Relaxed structures: WMo3Se2Te6

One point defect at a time was put into a sheet of WMo3Se2Te6: Mo vacancy (next to 2 Mo, 1 Se and 5 Te); W-on-Te antisite (site 3 of 6); W-on-Te antisite (site 5 of 6). The perfect cell has 24 atoms. Its lattice was held, and the atoms relaxed.

A sheet of WMo3Se2Te6, relaxed in rVV10:
24
Lattice="0 -6.9629 0 6.298 3.4815 0 0 0 23.4242" pbc="T T F"
Te 5.613 -3.481 6.217
Te 5.613 0 6.217
Te 2.494 -5.222 6.731
Te 2.494 -1.741 6.731
Mo 4.935 -1.741 8.215
Mo 4.935 1.741 8.215
W 0.971 -3.481 8.403
W 0.971 0 8.403
Se 3.429 -3.481 9.592
Se 3.429 0 9.592
Te 0.319 -5.222 10.418
Te 0.319 -1.741 10.418
Te 3.382 -1.741 13.188
Te 3.382 1.741 13.188
Te 0.191 -3.481 13.839
Te 0.191 0 13.839
Mo 4.016 -3.481 15.206
Mo 4.016 0 15.206
Mo 1.772 -5.222 15.427
Mo 1.772 -1.741 15.427
Te 5.581 -1.741 16.873
Te 5.581 1.741 16.873
Se 2.391 -3.481 17.189
Se 2.391 0 17.189

A neutral Mo vacancy (next to 2 Mo, 1 Se and 5 Te) in a sheet of WMo3Se2Te6, 24-atom cell, relaxed in rVV10:
23
Lattice="0 -6.9629 0 6.298 3.4815 0 0 0 23.4242" pbc="T T F"
Te 5.798 -3.481 6.314
Te 5.788 0 6.304
Te 2.672 -5.226 6.823
Te 2.672 -1.737 6.823
Mo 5.113 -1.739 8.308
Mo 5.113 1.739 8.308
W 1.154 -3.481 8.48
W 1.152 0 8.506
Se 3.606 -3.481 9.682
Se 3.615 0 9.671
Te 0.502 -5.203 10.509
Te 0.502 -1.76 10.509
Te 3.213 -1.673 13.18
Te 3.213 1.673 13.18
Te 6.257 -3.481 13.69
Te 6.104 0 13.955
Mo 3.764 -3.481 15.099
Mo 1.52 -5.191 15.264
Mo 1.52 -1.772 15.264
Se 2.487 0 16.77
Te 5.431 -2.047 16.936
Te 5.431 2.047 16.936
Se 2.141 -3.481 17.057

A neutral W-on-Te antisite (site 3 of 6) in a sheet of WMo3Se2Te6, 24-atom cell, relaxed in rVV10:
24
Lattice="0 -6.9629 0 6.298 3.4815 0 0 0 23.4242" pbc="T T F"
Te 5.547 -3.5 6.257
Te 5.546 -0.018 6.254
Te 2.428 -5.241 6.774
Te 2.424 -1.758 6.769
Mo 4.863 -1.758 8.253
Mo 4.869 1.722 8.255
W 0.905 -3.5 8.437
W 0.902 -0.018 8.444
Se 3.362 -3.499 9.63
Se 3.362 -0.018 9.621
Te 0.239 -5.232 10.455
Te 0.261 -1.766 10.457
Te 3.228 1.69 13.102
Te 3.515 -1.636 13.275
Te 0.193 -0.001 13.8
Te 0.339 -3.396 14.1
Mo 3.881 -3.633 15.157
Mo 4.138 0.241 15.274
Mo 1.867 -1.437 15.448
Mo 1.733 -5.443 15.464
W 5.761 2.122 16.206
Se 2.228 -3.466 17.09
Te 5.583 -2.172 17.087
Se 2.669 0.058 17.346

A neutral W-on-Te antisite (site 5 of 6) in a sheet of WMo3Se2Te6, 24-atom cell, relaxed in rVV10:
24
Lattice="0 -6.9629 0 6.298 3.4815 0 0 0 23.4242" pbc="T T F"
Te 5.59 -3.481 6.27
W 5.795 0 6.509
Te 2.459 -5.278 6.65
Te 2.459 -1.685 6.65
Mo 4.898 -1.568 8.207
Mo 4.898 1.568 8.207
W 1.12 -3.481 8.388
W 0.966 0 8.411
Se 3.485 -3.481 9.559
Se 3.374 0 9.654
Te 0.274 -5.204 10.4
Te 0.274 -1.759 10.4
Te 3.376 -1.743 13.176
Te 3.376 1.743 13.176
Te 0.185 -3.481 13.829
Te 0.185 0 13.821
Mo 4.01 -3.481 15.195
Mo 4.011 0 15.194
Mo 1.767 -5.223 15.415
Mo 1.767 -1.74 15.415
Te 5.576 -1.742 16.859
Te 5.576 1.742 16.859
Se 2.386 -3.481 17.176
Se 2.387 0 17.176
